Relaxed structures: BeZnSi2P4

The Si and Zn atoms of BeZnSi2P4 were arranged in different patterns on the sites that they share. All patterns used one cell of 16 atoms with 6 of these sites, and the atoms and the lattice relaxed.

BeZnSi2P4 (C2), relaxed in r2SCAN (VASP):
{"group": "C2", "cell": {"a": 7.409, "b": 10.345, "c": 5.24, "beta": 134.99}, "sites": [["Be", "2a", 0, 0, 0], ["P", "4c", 0.2374, 0.8803, 0.4899], ["P", "4c", 0.2474, 0.6198, 0.9847], ["Si", "2a", 0, 0.5, 0], ["Si", "2b", 0, 0.7501, 0.5], ["Zn", "2b", 0, 0.2498, 0.5]]}

BeZnSi2P4 (C2), relaxed in PBEsol (VASP):
{"group": "C2", "cell": {"a": 7.383, "b": 10.327, "c": 5.221, "beta": 135.0}, "sites": [["Be", "2a", 0, 0, 0], ["P", "4c", 0.2366, 0.8806, 0.987], ["P", "4c", 0.2496, 0.1194, 0.4862], ["Si", "2a", 0, 0.5, 0], ["Si", "2b", 0, 0.75, 0.5], ["Zn", "2b", 0, 0.25, 0.5]]}

BeZnSi2P4 (Fmm2), relaxed in r2SCAN (VASP):
{"group": "Fmm2", "cell": {"a": 7.331, "b": 7.332, "c": 10.506}, "sites": [["Be", "4a", 0, 0, 0.0001], ["P", "8c", 0, 0.236, 0.8772], ["P", "8d", 0.2361, 0, 0.1228], ["Si", "8b", 0.25, 0.25, 0.25], ["Zn", "4a", 0, 0, 0.4999]]}

BeZnSi2P4 (Fmm2), relaxed in PBEsol (VASP):
{"group": "Fmm2", "cell": {"a": 7.318, "b": 7.319, "c": 10.454}, "sites": [["Be", "4a", 0, 0, 0], ["P", "8c", 0, 0.2353, 0.8785], ["P", "8d", 0.2353, 0, 0.1216], ["Si", "8b", 0.25, 0.25, 0.25], ["Zn", "4a", 0, 0, 0.5]]}

BeZnSi2P4 (Ama2), relaxed in PBEsol (VASP):
{"group": "Ama2", "cell": {"a": 7.372, "b": 7.365, "c": 10.424}, "sites": [["Be", "4b", 0.25, 0.2408, 0.7484], ["P", "4b", 0.25, 0.0124, 0.8686], ["P", "4b", 0.25, 0.4969, 0.8708], ["P", "8c", 0.006, 0.2534, 0.6299], ["Si", "4a", 0, 0, 0.5088], ["Si", "4b", 0.25, 0.2688, 0.2507], ["Zn", "4a", 0, 0, 0.993]]}

BeZnSi2P4 (Aem2), relaxed in PBEsol (VASP):
{"group": "Aem2", "cell": {"a": 7.367, "b": 7.356, "c": 10.421}, "sites": [["Be", "4c", 0.2524, 0.25, 0.7503], ["P", "4c", 0.0088, 0.25, 0.6385], ["P", "4c", 0.4947, 0.25, 0.6246], ["P", "8d", 0.2518, 0.0072, 0.8692], ["Si", "4b", 0.5, 0, 0.491], ["Si", "4c", 0.2458, 0.25, 0.2499], ["Zn", "4a", 0, 0, 0.0073]]}
